Relaxed structures: InGaAlSb3

One point defect at a time was put into InGaAlSb3: Ga-on-In antisite (site 1 of 2); In vacancy (site 2 of 2). The perfect cell has 24 atoms. Its lattice was held, and the atoms relaxed.

A neutral Ga-on-In antisite (site 1 of 2) in InGaAlSb3 (P1), 24-atom cell, relaxed in r2SCAN (VASP):
24
Lattice="0.003 -4.4313 7.3095 -0.003 -4.4315 -7.3097 11.5206 2.2156 0.0048" pbc="T T T"
Sb 2.57 -4.421 -4.695
Sb 6.405 -2.211 -4.502
Al 1.298 -2.233 -3.752
Ga 5.07 -4.424 -3.737
Ga 8.998 -2.215 -3.727
Sb 4.985 -4.446 -1.065
Sb 4.986 0.013 -1.07
Sb 1.297 -6.648 -1.032
Sb 1.298 -2.214 -1.027
Sb 9.081 -2.214 -1.025
Ga 2.513 -4.433 -0.094
Al 10.305 -4.432 -0.09
In 6.387 -2.215 -0.112
Ga 2.518 0.002 -0.093
Al 10.306 0.001 -0.084
In 6.382 -6.649 -0.026
Sb 10.304 -4.514 2.609
Sb 2.531 -4.443 2.614
Sb 10.311 0.08 2.615
Sb 6.289 -2.218 2.719
Ga 5.048 -4.436 3.567
Al 1.32 -2.199 3.554
In 8.979 -2.219 3.578
Sb 9.066 -2.217 6.392

A neutral Ga-on-In antisite (site 1 of 2) in InGaAlSb3 (P1), 24-atom cell, relaxed in PBEsol (VASP):
24
Lattice="0.0039 -4.4134 7.2752 -0.0032 -4.4139 -7.2755 11.4699 2.2059 0.0056" pbc="T T T"
Sb 2.562 -4.403 -4.676
Sb 6.376 -2.203 -4.478
Ga 5.05 -4.408 -3.722
Al 1.293 -2.225 -3.732
Ga 8.955 -2.207 -3.712
Sb 4.965 -4.429 -1.059
Sb 4.965 0.013 -1.065
Sb 1.298 -6.621 -1.023
Sb 1.298 -2.205 -1.017
Sb 9.036 -2.205 -1.023
Ga 2.503 -4.415 -0.092
Al 10.259 -4.412 -0.09
In 6.359 -2.207 -0.113
Ga 2.508 0.002 -0.093
Al 10.259 -0.001 -0.083
In 6.353 -6.622 -0.024
Sb 10.255 -4.497 2.601
Sb 2.522 -4.426 2.6
Sb 10.263 0.08 2.608
Sb 6.263 -2.211 2.705
Ga 5.025 -4.42 3.547
Al 1.317 -2.19 3.538
In 8.94 -2.21 3.56
Sb 9.021 -2.208 6.361

A neutral In vacancy (site 2 of 2) in InGaAlSb3 (P1), 24-atom cell, relaxed in r2SCAN (VASP):
23
Lattice="0.003 -4.4313 7.3095 -0.003 -4.4315 -7.3097 11.5206 2.2156 0.0048" pbc="T T T"
Sb 2.569 -4.421 -4.708
Sb 6.277 -2.222 -4.595
Ga 5.069 -4.458 -3.687
Al 1.325 -2.218 -3.745
In 8.958 -2.215 -3.601
Sb 1.362 -6.633 -1.047
Sb 5.143 -4.122 -0.992
Sb 1.291 -2.23 -1.024
Sb 5.121 -0.277 -1.002
Sb 8.812 -2.225 -0.781
In 6.3 -6.635 -0.128
Ga 2.622 -4.414 -0.118
Al 10.304 -4.374 -0.122
Al 10.258 -0.06 -0.104
Ga 2.593 -0.022 -0.119
Sb 6.214 -2.218 2.532
Sb 2.572 -4.446 2.605
Sb 10.36 -4.446 2.57
Sb 10.364 0.012 2.584
Al 1.355 -2.217 3.543
In 8.888 -2.219 3.536
Ga 5.074 -4.417 3.615
Sb 9.059 -2.211 6.373

A neutral In vacancy (site 2 of 2) in InGaAlSb3 (P1), 24-atom cell, relaxed in PBEsol (VASP):
23
Lattice="0.0039 -4.4134 7.2752 -0.0032 -4.4139 -7.2755 11.4699 2.2059 0.0056" pbc="T T T"
Sb 2.575 -4.405 -4.679
Sb 6.241 -2.208 -4.581
Al 1.324 -2.208 -3.722
Ga 5.072 -4.448 -3.645
In 8.905 -2.204 -3.564
Sb 1.374 -6.604 -1.033
Sb 5.181 -4.019 -0.952
Sb 1.279 -2.228 -1.007
Sb 5.142 -0.358 -0.964
Sb 8.649 -2.224 -0.74
In 6.256 -6.614 -0.152
Ga 2.647 -4.392 -0.121
Al 10.249 -4.34 -0.143
Al 10.183 -0.084 -0.119
Ga 2.599 -0.032 -0.116
Sb 6.177 -2.207 2.435
Sb 2.582 -4.428 2.595
Sb 10.308 -4.435 2.554
Sb 10.308 0.02 2.571
Al 1.353 -2.211 3.527
In 8.828 -2.211 3.498
Ga 5.077 -4.38 3.622
Sb 9.009 -2.202 6.326
